Relaxed structures: Ti2MoN3

Hydrostatic pressure was applied to Ti2MoN3. The atoms and the lattice relaxed at each pressure.

Ti2MoN3 (Immm), unstable to distortion according to a learned potential, relaxed in r2SCAN (VASP):
{"group": "Immm", "cell": {"a": 2.983, "b": 4.266, "c": 9.152}, "sites": [["Mo", "2c", 0, 0, 0.5], ["N", "2b", 0, 0.5, 0.5], ["N", "4j", 0, 0.5, 0.1768], ["Ti", "4i", 0, 0, 0.1583]]}

Ti2MoN3 (Immm), at 4 GPa, relaxed in r2SCAN (VASP):
{"group": "Immm", "cell": {"a": 2.97, "b": 4.248, "c": 9.116}, "sites": [["Mo", "2c", 0, 0, 0.5], ["N", "2b", 0, 0.5, 0.5], ["N", "4j", 0, 0.5, 0.1768], ["Ti", "4i", 0, 0, 0.1583]]}

Ti2MoN3 (Immm), at 4 GPa, relaxed in PBE (VASP):
{"group": "Immm", "cell": {"a": 2.979, "b": 4.255, "c": 9.123}, "sites": [["Mo", "2c", 0, 0, 0.5], ["N", "2b", 0, 0.5, 0.5], ["N", "4j", 0, 0.5, 0.1757], ["Ti", "4i", 0, 0, 0.159]]}

Ti2MoN3 (Immm), at 8 GPa, relaxed in r2SCAN (VASP):
{"group": "Immm", "cell": {"a": 2.958, "b": 4.232, "c": 9.079}, "sites": [["Mo", "2c", 0, 0, 0.5], ["N", "2b", 0, 0.5, 0.5], ["N", "4j", 0, 0.5, 0.1769], ["Ti", "4i", 0, 0, 0.1584]]}

Ti2MoN3 (Immm), at 8 GPa, relaxed in PBE (VASP):
{"group": "Immm", "cell": {"a": 2.967, "b": 4.238, "c": 9.084}, "sites": [["Mo", "2c", 0, 0, 0.5], ["N", "2b", 0, 0.5, 0.5], ["N", "4j", 0, 0.5, 0.1758], ["Ti", "4i", 0, 0, 0.1591]]}

Ti2MoN3 (Immm), at 12 GPa, relaxed in r2SCAN (VASP):
{"group": "Immm", "cell": {"a": 2.948, "b": 4.216, "c": 9.044}, "sites": [["Mo", "2c", 0, 0, 0.5], ["N", "2b", 0, 0.5, 0.5], ["N", "4j", 0, 0.5, 0.177], ["Ti", "4i", 0, 0, 0.1585]]}

Ti2MoN3 (Immm), at 12 GPa, relaxed in PBE (VASP):
{"group": "Immm", "cell": {"a": 2.956, "b": 4.222, "c": 9.047}, "sites": [["Mo", "2c", 0, 0, 0.5], ["N", "2b", 0, 0.5, 0.5], ["N", "4j", 0, 0.5, 0.1758], ["Ti", "4i", 0, 0, 0.1593]]}
